Orthorhombic YAlPAs from first principles

YAlPAs was built from InAlPAs (Pmm2; itself made from InAs by substitution) by replacing In by Y.

Method
Our DFT code relaxed the cell in PBEsol, with our DFT code's soft PAW datasets, plane waves to 420 eV, Gaussian smearing of 0.1 eV. A copy was also relaxed with the machine-learned potential PET-OMat-S and PW91 (VASP).

Computing times, on virtual CPUs of a shared Intel Xeon (Granite Rapids) server
Method | k-points | One run
PBEsol (our DFT code) | 10×10×7 | 73 s on 1 CPU
PW91 (VASP) | 10×10×7 | not given
PET-OMat-S | n/a | under 1 s on 1 CPU
One run is the wall time to compute the 4-atom cell from scratch, at fixed geometry with those k-points, plus any analysis of its bands, orbitals and charges, which differs between methods.

The formation energy's elemental references include orthorhombic P.

Structure
data_YAlPAs
_symmetry_space_group_name_H-M 'Pmm2'
_symmetry_Int_Tables_number 25
_cell_length_a 4.075
_cell_length_b 4.155
_cell_length_c 6.206
_cell_angle_alpha 90
_cell_angle_beta 90
_cell_angle_gamma 90
loop_
_atom_site_label
_atom_site_fract_x
_atom_site_fract_y
_atom_site_fract_z
Al1 0.5 0 0.2426
P1 0 0 0.0338
As1 0.5 0.5 0.4635
Y1 0 0.5 0.7601

Y has 2 As at 2.75 and 2 P at 2.68 Å; Al has 2 As at 2.49 and 2 P at 2.41 Å.

Stability
At 0 K, PBEsol finds it unstable against strain, though PBEsol in the program VASP finds no imaginary vibration at the zone centre.

Properties
Property | PBEsol | PET-OMat-S | PW91
Band gap (eV) | 0.47 | n/a | 0.58
Formation energy (eV/atom) | −0.625 | −0.689 | −0.718
Volume per atom (Å³) | 26.27 | 27.08 | 27.06
Harmonic-mean electron mass (m_e) | 0.423 | n/a | 0.432
Harmonic-mean hole mass (m_e) | 0.78 | n/a | 0.83
Highest TO phonon at Γ (cm⁻¹) | 354 | 348 | n/a

In PBEsol the gap is indirect; the conduction edge is mainly Y d and Al s.